Relaxed structures: SnC2N2S2

In SnC2N2S2, every S atom was replaced by O, Se or Te. Each began in the structure of SnC2N2S2, and the atoms and the lattice relaxed within its symmetry.

SnC2N2S2 (P-1), relaxed in r2SCAN+rVV10 (VASP):
{"group": "P-1", "cell": {"a": 4.788, "b": 5.681, "c": 10.226, "alpha": 100.17, "beta": 96.79, "gamma": 93.6}, "sites": [["C", "2i", 0.1857, 0.3982, 0.8723], ["C", "2i", 0.2037, 0.7478, 0.4992], ["N", "2i", 0.0811, 0.7734, 0.5935], ["N", "2i", 0.142, 0.5906, 0.8501], ["S", "2i", 0.2622, 0.1398, 0.9041], ["S", "2i", 0.3841, 0.7178, 0.3749], ["Sn", "2i", 0.1806, 0.2005, 0.2446]]}

SnC2N2S2 (P-1), relaxed in rev-vdW-DF2 (VASP):
{"group": "P-1", "cell": {"a": 4.792, "b": 5.701, "c": 10.223, "alpha": 99.93, "beta": 96.85, "gamma": 92.97}, "sites": [["C", "2i", 0.1893, 0.3985, 0.8738], ["C", "2i", 0.2027, 0.7492, 0.4967], ["N", "2i", 0.0805, 0.7744, 0.5916], ["N", "2i", 0.1478, 0.5918, 0.8515], ["S", "2i", 0.2619, 0.1371, 0.9058], ["S", "2i", 0.3834, 0.7193, 0.3713], ["Sn", "2i", 0.1853, 0.1944, 0.2439]]}

SnC2N2O2 (P-1), relaxed in rev-vdW-DF2 (VASP):
{"group": "P-1", "cell": {"a": 4.011, "b": 5.377, "c": 9.841, "alpha": 80.82, "beta": 88.93, "gamma": 89.64}, "sites": [["C", "2i", 0.2341, 0.2685, 0.47], ["C", "2i", 0.2477, 0.6435, 0.8797], ["N", "2i", 0.2512, 0.4238, 0.8708], ["N", "2i", 0.2543, 0.2237, 0.5931], ["O", "2i", 0.221, 0.3143, 0.3454], ["O", "2i", 0.2529, 0.8645, 0.8923], ["Sn", "2i", 0.1236, 0.7952, 0.2294]]}

SnC2N2Se2 (P-1), relaxed in rev-vdW-DF2 (VASP):
{"group": "P-1", "cell": {"a": 5.09, "b": 5.832, "c": 10.252, "alpha": 99.69, "beta": 97.56, "gamma": 93.1}, "sites": [["C", "2i", 0.1848, 0.4218, 0.8727], ["C", "2i", 0.1884, 0.7497, 0.4997], ["N", "2i", 0.0621, 0.7743, 0.5888], ["N", "2i", 0.1376, 0.6097, 0.8525], ["Se", "2i", 0.2671, 0.1374, 0.9033], ["Se", "2i", 0.3916, 0.7204, 0.3683], ["Sn", "2i", 0.1884, 0.1786, 0.2459]]}

SnC2N2Te2 (P-1), relaxed in rev-vdW-DF2 (VASP):
{"group": "P-1", "cell": {"a": 5.274, "b": 6.066, "c": 10.777, "alpha": 98.72, "beta": 96.53, "gamma": 93.52}, "sites": [["C", "2i", 0.1715, 0.7524, 0.5086], ["C", "2i", 0.1858, 0.4587, 0.8702], ["N", "2i", 0.0486, 0.7807, 0.5933], ["N", "2i", 0.1392, 0.6395, 0.8525], ["Sn", "2i", 0.1987, 0.1546, 0.2482], ["Te", "2i", 0.2672, 0.1446, 0.8986], ["Te", "2i", 0.3971, 0.7222, 0.3662]]}

SnC2N2Te2 (P-1), relaxed in LDA (SIESTA):
{"group": "P-1", "cell": {"a": 5.174, "b": 5.963, "c": 10.268, "alpha": 98.52, "beta": 97.94, "gamma": 93.99}, "sites": [["C", "2i", 0.1765, 0.7455, 0.5078], ["C", "2i", 0.181, 0.4589, 0.8752], ["N", "2i", 0.0422, 0.7725, 0.594], ["N", "2i", 0.1336, 0.6487, 0.8607], ["Sn", "2i", 0.2252, 0.1709, 0.2498], ["Te", "2i", 0.2565, 0.1364, 0.8985], ["Te", "2i", 0.4155, 0.7241, 0.3657]]}

SnC2N2Se2 (P-1), held on the lattice of SnC2N2S2, relaxed in r2SCAN+rVV10 (VASP):
{"group": "P-1", "cell": {"a": 4.78, "b": 5.681, "c": 10.237, "alpha": 100.19, "beta": 96.74, "gamma": 93.6}, "sites": [["C", "2i", 0.1865, 0.429, 0.8732], ["C", "2i", 0.1918, 0.7501, 0.5003], ["N", "2i", 0.062, 0.7769, 0.5915], ["N", "2i", 0.1404, 0.6184, 0.8488], ["Se", "2i", 0.2672, 0.1432, 0.9066], ["Se", "2i", 0.4023, 0.7188, 0.3678], ["Sn", "2i", 0.2058, 0.1796, 0.2457]]}

SnC2N2Se2 (P-1), held on the lattice of SnC2N2S2, relaxed in rev-vdW-DF2 (VASP):
{"group": "P-1", "cell": {"a": 4.79, "b": 5.701, "c": 10.225, "alpha": 99.94, "beta": 96.84, "gamma": 92.97}, "sites": [["C", "2i", 0.1901, 0.4293, 0.8749], ["C", "2i", 0.1912, 0.7504, 0.4988], ["N", "2i", 0.0602, 0.7769, 0.5899], ["N", "2i", 0.1466, 0.6207, 0.8517], ["Se", "2i", 0.2642, 0.1376, 0.9067], ["Se", "2i", 0.4052, 0.7192, 0.3652], ["Sn", "2i", 0.2149, 0.1742, 0.2453]]}
